Relaxed structures: Cs2ZrF6

In Cs2ZrF6, a fraction x of the Cs atoms was replaced by Rb. Every composition used one cell of 9 atoms with 2 of these sites, and the atoms and the lattice relaxed.

Cs2ZrF6 (P-3m1), relaxed in PBEsol (GPAW):
{"group": "P-3m1", "cell": {"a": 6.341, "c": 4.976}, "sites": [["Cs", "2d", "1/3", "2/3", 0.6973], ["F", "6i", 0.1527, 0.3053, 0.2223], ["Zr", "1a", 0, 0, 0]]}

Cs2ZrF6 (P-3m1), relaxed in PBE (VASP):
{"group": "P-3m1", "cell": {"a": 6.503, "c": 5.147}, "sites": [["Cs", "2d", "1/3", "2/3", 0.6915], ["F", "6i", 0.1506, 0.3012, 0.2182], ["Zr", "1a", 0, 0, 0]]}

Cs2ZrF6 (P-3m1), relaxed in PW91 (SIESTA):
{"group": "P-3m1", "cell": {"a": 6.398, "c": 4.982}, "sites": [["Cs", "2d", "1/3", "2/3", 0.6995], ["F", "6i", 0.1532, 0.3065, 0.2235], ["Zr", "1a", 0, 0, 0]]}

CsRbZrF6 (P3m1), relaxed in PBEsol (GPAW):
{"group": "P3m1", "cell": {"a": 6.236, "c": 4.887}, "sites": [["Cs", "1c", "2/3", "1/3", 0.2997], ["F", "3d", 0.1561, 0.3122, 0.2276], ["F", "3d", 0.3088, 0.1544, 0.7756], ["Rb", "1b", "1/3", "2/3", 0.6875], ["Zr", "1a", 0, 0, 0.0035]]}

CsRbZrF6 (P3m1), relaxed in PBE (VASP):
{"group": "P3m1", "cell": {"a": 6.392, "c": 5.046}, "sites": [["Cs", "1c", "2/3", "1/3", 0.3063], ["F", "3d", 0.1538, 0.3077, 0.2244], ["F", "3d", 0.3052, 0.1526, 0.7798], ["Rb", "1b", "1/3", "2/3", 0.6782], ["Zr", "1a", 0, 0, 0.0031]]}

CsRbZrF6 (P3m1), relaxed in r2SCAN (VASP):
{"group": "P3m1", "cell": {"a": 6.276, "c": 4.865}, "sites": [["Cs", "1c", "2/3", "1/3", 0.2992], ["F", "3d", 0.1567, 0.3135, 0.2286], ["F", "3d", 0.3085, 0.1542, 0.7735], ["Rb", "1b", "1/3", "2/3", 0.6904], ["Zr", "1a", 0, 0, 0.0042]]}

CsRbZrF6 (P3m1), relaxed in PW91 (SIESTA):
{"group": "P3m1", "cell": {"a": 6.294, "c": 4.906}, "sites": [["Cs", "1c", "2/3", "1/3", 0.2988], ["F", "3d", 0.1569, 0.3137, 0.2274], ["F", "3d", 0.3094, 0.1547, 0.7744], ["Rb", "1b", "1/3", "2/3", 0.692], ["Zr", "1a", 0, 0, 0.0036]]}

Rb2ZrF6 (P-3m1), relaxed in PBEsol (GPAW):
{"group": "P-3m1", "cell": {"a": 6.101, "c": 4.778}, "sites": [["F", "6i", 0.1589, 0.3177, 0.2299], ["Rb", "2d", "1/3", "2/3", 0.6962], ["Zr", "1a", 0, 0, 0]]}

Rb2ZrF6 (P-3m1), relaxed in PW91 (SIESTA):
{"group": "P-3m1", "cell": {"a": 6.166, "c": 4.811}, "sites": [["F", "6i", 0.1592, 0.3183, 0.23], ["Rb", "2d", "1/3", "2/3", 0.6977], ["Zr", "1a", 0, 0, 0]]}
